Trigonal Ru3Rh2Ag from first principles

This crystal was built from Ru3Ir2Ag (P3m1; itself made from Ir by substitution) by replacing Ir by Rh.

We optimised the atoms and lattice with plane-wave r2SCAN in our DFT code, keeping the symmetry. For comparison we relaxed it with PBEsol (our DFT code).

Computing times, on virtual CPUs of a shared AMD EPYC server
Method | k-points | One run
r2SCAN (our DFT code) | 15×15×3 | 77 s on 1 CPU
PBEsol (our DFT code) | 15×15×3 | 55 s on 1 CPU
r2SCAN+rVV10 (our DFT code) | 15×15×3 | 44 s on 1 CPU
MGGAC (VASP) | 15×15×3 | not given
HSE06 (our DFT code) | 12×12×3 | 62 s on 6 CPUs
PBEsol+DMFT (w2dynamics) | 20×20×4 | not given
One run is the wall time to compute the 6-atom cell from scratch, at fixed geometry with those k-points, plus any analysis of its bands, orbitals and charges, which differs between methods. DMFT's k-points and times are for primitive cells, which can have fewer atoms, and one run covers its bands and all the iterations of its loop.

The plasma energy is the unscreened one, from the bands' slopes on the Fermi surface, which was sampled on a fine grid of its own, and not on the k-mesh. It is not the plasmon's energy, which is shifted by transitions between bands. Among metals that have been measured, Drude fits to optical data mostly come within 10% of such values for simple and noble metals. They are up to about 40% lower for transition metals and their compounds, and lower still for strongly correlated ones. The mean over directions is a root mean square, and can be far from the value in any one direction: here the values in the basal plane and along c differ by a factor of up to 1.6. The resistivity is only the part that phonons cause in a perfect, ordered crystal, by the Boltzmann equation with harmonic phonons and no thermal expansion. In tests, half of 74 compounds measured 1.1 to 2 times r2SCAN's value, or 1.2 to 2.1 times PBEsol's, in part from their defects. A quarter measured more, carbides often several times as much, and a few about a third less than was computed. The mean over directions is the inverse of the mean conductivity, and is near a polycrystal's value.

{"space_group": "P3m1 (No. 156)", "abc_angstrom": [2.698, 2.698, 13.472], "angles": [90, 90, 120], "sites": [["Ru", "1a", 0, 0, 0.9964], ["Ru", "1c", 0.6667, 0.3333, 0.3206], ["Ru", "1c", 0.6667, 0.3333, 0.8395], ["Ag", "1a", 0, 0, 0.5005], ["Rh", "1b", 0.3333, 0.6667, 0.1639], ["Rh", "1b", 0.3333, 0.6667, 0.6792]]}

At 0 K, r2SCAN finds no imaginary vibration in a supercell of 300 atoms. In r2SCAN it is unstable against its elements.

Property | r2SCAN | PBEsol
Formation energy (eV/atom) | 0.163 | 0.156
Volume per atom (Å³) | 14.15 | 13.90
Resistivity from phonons at 300 K (mean over directions), in μΩ cm | 17.4 | 15.2
Drude plasma energy (mean over directions), in eV | 6.92 | 6.90

It has no band gap in r2SCAN, and the states at the Fermi level are mainly Ru d and Rh d. It has none in HSE06 either. Dynamical mean-field theory (PBEsol+DMFT in w2dynamics; U = 4.5 eV and J = 0.67 eV on Rh d; U = 4.7 eV and J = 0.62 eV on Ru d) describes the paramagnet at 600 K. Such results depend on U and J. The paramagnet is a Fermi liquid. It has a mass enhancement of 1.2 and no large unscreened d moment.